Relaxed structures: KrF3

Hydrostatic pressure was applied to KrF3. The atoms and the lattice relaxed at each pressure.

KrF3 (P21/c), relaxed in HSE06+D3(BJ):
{"group": "P2_1/c", "cell": {"a": 6.417, "b": 7.193, "c": 6.123, "beta": 91.16}, "sites": [["F", "4e", 0.154, 0.6787, 0.6548], ["F", "4e", 0.2445, 0.1121, 0.5255], ["F", "4e", 0.4869, 0.5802, 0.2843], ["Kr", "2a", 0, 0, 0], ["Kr", "2d", 0.5, 0, 0.5]]}

KrF3 (P21/c), at 0.5 GPa, relaxed in r2SCAN+D3(BJ):
{"group": "P2_1/c", "cell": {"a": 6.034, "b": 7.07, "c": 5.904, "beta": 91.56}, "sites": [["F", "4e", 0.1634, 0.6894, 0.6601], ["F", "4e", 0.2192, 0.107, 0.5276], ["F", "4e", 0.4936, 0.5846, 0.2997], ["Kr", "2a", 0, 0, 0], ["Kr", "2d", 0.5, 0, 0.5]]}

KrF3 (P21/c), at 0.5 GPa, relaxed in rVV10:
{"group": "P2_1/c", "cell": {"a": 6.06, "b": 7.079, "c": 5.94, "beta": 91.04}, "sites": [["F", "4e", 0.1653, 0.6913, 0.667], ["F", "4e", 0.2141, 0.111, 0.5316], ["F", "4e", 0.4936, 0.5864, 0.3058], ["Kr", "2a", 0, 0, 0], ["Kr", "2d", 0.5, 0, 0.5]]}

KrF3 (P21/c), at 0.5 GPa, relaxed in HSE06+D3(BJ):
{"group": "P2_1/c", "cell": {"a": 6.271, "b": 7.112, "c": 6.031, "beta": 91.06}, "sites": [["F", "4e", 0.1553, 0.6828, 0.6555], ["F", "4e", 0.2372, 0.1102, 0.5275], ["F", "4e", 0.4898, 0.5806, 0.289], ["Kr", "2a", 0, 0, 0], ["Kr", "2d", 0.5, 0, 0.5]]}

KrF3 (P21/c), at 1 GPa, relaxed in r2SCAN+D3(BJ):
{"group": "P2_1/c", "cell": {"a": 5.977, "b": 7.011, "c": 5.861, "beta": 91.47}, "sites": [["F", "4e", 0.1643, 0.6909, 0.6614], ["F", "4e", 0.2161, 0.1068, 0.5288], ["F", "4e", 0.4951, 0.5856, 0.3018], ["Kr", "2a", 0, 0, 0], ["Kr", "2d", 0.5, 0, 0.5]]}

KrF3 (P21/c), at 1 GPa, relaxed in rVV10:
{"group": "P2_1/c", "cell": {"a": 6.005, "b": 7.03, "c": 5.899, "beta": 90.99}, "sites": [["F", "4e", 0.1661, 0.6927, 0.6682], ["F", "4e", 0.2111, 0.1106, 0.5324], ["F", "4e", 0.4949, 0.5871, 0.3079], ["Kr", "2a", 0, 0, 0], ["Kr", "2d", 0.5, 0, 0.5]]}

KrF3 (P21/c), at 1 GPa, relaxed in HSE06+D3(BJ):
{"group": "P2_1/c", "cell": {"a": 6.162, "b": 7.05, "c": 5.963, "beta": 91.11}, "sites": [["F", "4e", 0.1569, 0.685, 0.6574], ["F", "4e", 0.2315, 0.1085, 0.5296], ["F", "4e", 0.4927, 0.5825, 0.2919], ["Kr", "2a", 0, 0, 0], ["Kr", "2d", 0.5, 0, 0.5]]}

KrF3 (P21/c), at 1.5 GPa, relaxed in r2SCAN+D3(BJ):
{"group": "P2_1/c", "cell": {"a": 5.927, "b": 6.966, "c": 5.821, "beta": 91.41}, "sites": [["F", "4e", 0.165, 0.6921, 0.6626], ["F", "4e", 0.2136, 0.1067, 0.5297], ["F", "4e", 0.4961, 0.5864, 0.3036], ["Kr", "2a", 0, 0, 0], ["Kr", "2d", 0.5, 0, 0.5]]}

KrF3 (P21/c), at 1.5 GPa, relaxed in rVV10:
{"group": "P2_1/c", "cell": {"a": 5.957, "b": 6.992, "c": 5.862, "beta": 91.0}, "sites": [["F", "4e", 0.1666, 0.6939, 0.6691], ["F", "4e", 0.2087, 0.1103, 0.5334], ["F", "4e", 0.4963, 0.5881, 0.3094], ["Kr", "2a", 0, 0, 0], ["Kr", "2d", 0.5, 0, 0.5]]}

KrF3 (P21/c), at 1.5 GPa, relaxed in HSE06+D3(BJ):
{"group": "P2_1/c", "cell": {"a": 6.094, "b": 6.99, "c": 5.909, "beta": 91.05}, "sites": [["F", "4e", 0.1579, 0.687, 0.6585], ["F", "4e", 0.2281, 0.1086, 0.5298], ["F", "4e", 0.4934, 0.5828, 0.2945], ["Kr", "2a", 0, 0, 0], ["Kr", "2d", 0.5, 0, 0.5]]}
